Relaxed structures: MgSc7

One point defect at a time was put into MgSc7: Sc vacancy (site 2 of 3); Sc vacancy (site 3 of 3); H interstitial. The perfect cell has 24 atoms. Its lattice was held, and the atoms relaxed.

MgSc7 (P-6m2), relaxed in r2SCAN (VASP):
{"group": "P-6m2", "cell": {"a": 6.589, "c": 5.268}, "sites": [["Mg", "1e", "2/3", "1/3", 0], ["Sc", "1b", 0, 0, 0.5], ["Sc", "3j", 0.1641, 0.3281, 0], ["Sc", "3k", 0.0022, 0.5011, 0.5]]}

A neutral Sc vacancy (site 2 of 3) in MgSc7 (P-6m2), 24-atom cell, relaxed in r2SCAN (VASP):
23
Lattice="-6.5892 0 -5.2684 -3.2946 5.7064 5.2684 3.2946 5.7064 -5.2684" pbc="T T T"
Sc -3.364 3.727 -6.584
Sc -4.895 6.617 -6.631
Mg -6.641 1.923 -4.024
Sc 1.676 4.691 -4.012
Sc -4.973 4.773 -3.951
Sc -1.715 4.775 -3.998
Sc -0.012 7.601 -3.952
Sc -6.542 7.653 -3.978
Sc -4.941 10.475 -3.95
Sc -3.346 1.951 -3.905
Mg -3.339 7.643 -3.878
Sc -0.041 3.845 -1.384
Sc -1.632 0.923 -1.311
Sc -6.531 3.784 -1.271
Sc -3.262 3.903 -1.318
Sc -8.225 6.628 -1.341
Sc -4.998 6.673 -1.25
Sc -1.616 6.662 -1.293
Sc -3.263 9.511 -1.323
Sc 0.072 9.469 -1.317
Sc -1.662 4.693 1.343
Mg -3.315 7.62 1.317
Sc -4.872 4.763 1.378

A neutral Sc vacancy (site 2 of 3) in MgSc7 (P-6m2), 24-atom cell, relaxed in LDA (VASP):
23
Lattice="-6.4124 0 -5.0234 -3.2062 5.5533 5.0234 3.2062 5.5533 -5.0234" pbc="T T T"
Sc -3.26 3.654 -6.267
Sc -4.808 6.44 -6.318
Mg -6.442 1.862 -3.786
Sc -4.828 4.639 -3.768
Sc -1.647 4.647 -3.827
Sc 1.631 4.569 -3.801
Sc -6.377 7.439 -3.791
Sc -0.022 7.398 -3.802
Sc -3.244 1.879 -3.708
Mg -3.231 7.425 -3.749
Sc -4.815 10.203 -3.733
Sc -0.039 3.733 -1.296
Sc -3.191 3.773 -1.269
Sc -1.585 6.471 -1.262
Sc 0.059 9.221 -1.256
Sc -3.167 9.258 -1.265
Sc -1.585 0.891 -1.246
Sc -6.378 3.721 -1.217
Sc -8 6.467 -1.25
Sc -4.855 6.497 -1.216
Sc -4.744 4.633 1.289
Sc -1.615 4.58 1.279
Mg -3.219 7.412 1.256

A neutral Sc vacancy (site 3 of 3) in MgSc7 (P-6m2), 24-atom cell, relaxed in r2SCAN (VASP):
{"group": "R32", "cell": {"a": 11.413, "c": 15.805}, "sites": [["Mg", "9e", 0, 0.3312, 0.5], ["Sc", "6c", 0, 0, 0.3362], ["Sc", "9d", 0, 0.5038, 0], ["Sc", "9e", 0, 0.8317, 0.5], ["Sc", "18f", 0.0011, 0.5007, 0.6713], ["Sc", "18f", 0.01, 0.8405, 0.8253]]}

A neutral Sc vacancy (site 3 of 3) in MgSc7 (P-6m2), 24-atom cell, relaxed in LDA (VASP):
{"group": "R32", "cell": {"a": 11.107, "c": 15.07}, "sites": [["Mg", "9e", 0, 0.3321, 0.5], ["Sc", "6c", 0, 0, 0.3323], ["Sc", "9d", 0, 0.5043, 0], ["Sc", "9e", 0, 0.8338, 0.5], ["Sc", "18f", 0.0017, 0.5011, 0.3315], ["Sc", "18f", 0.0051, 0.8381, 0.8308]]}

A neutral H interstitial in MgSc7 (P-6m2), 24-atom cell, relaxed in r2SCAN (VASP):
{"group": "R3", "cell": {"a": 11.413, "c": 15.805}, "sites": [["H", "3a", 0, 0, 0.3345], ["Mg", "9b", 0.0001, 0.6683, 0.4165], ["Sc", "9b", 0.0002, 0.8345, 0.582], ["Sc", "9b", 0.0002, 0.3344, 0.5839], ["Sc", "9b", 0.0006, 0.8346, 0.2511], ["Sc", "9b", 0.0013, 0.1696, 0.7495], ["Sc", "9b", 0.1632, 0.4963, 0.0833], ["Sc", "9b", 0.1651, 0.4974, 0.7511], ["Sc", "9b", 0.1661, 0.1652, 0.9162]]}

A neutral H interstitial in MgSc7 (P-6m2), 24-atom cell, relaxed in LDA (VASP):
{"group": "R3", "cell": {"a": 11.107, "c": 15.07}, "sites": [["H", "3a", 0, 0, 0.335], ["Mg", "9b", 0.0002, 0.6681, 0.4163], ["Sc", "9b", 0, 0.3338, 0.5841], ["Sc", "9b", 0.0003, 0.8354, 0.2502], ["Sc", "9b", 0.0004, 0.8353, 0.5825], ["Sc", "9b", 0.0012, 0.1695, 0.75], ["Sc", "9b", 0.1635, 0.4965, 0.0836], ["Sc", "9b", 0.1651, 0.4976, 0.7505], ["Sc", "9b", 0.1655, 0.1647, 0.9162]]}
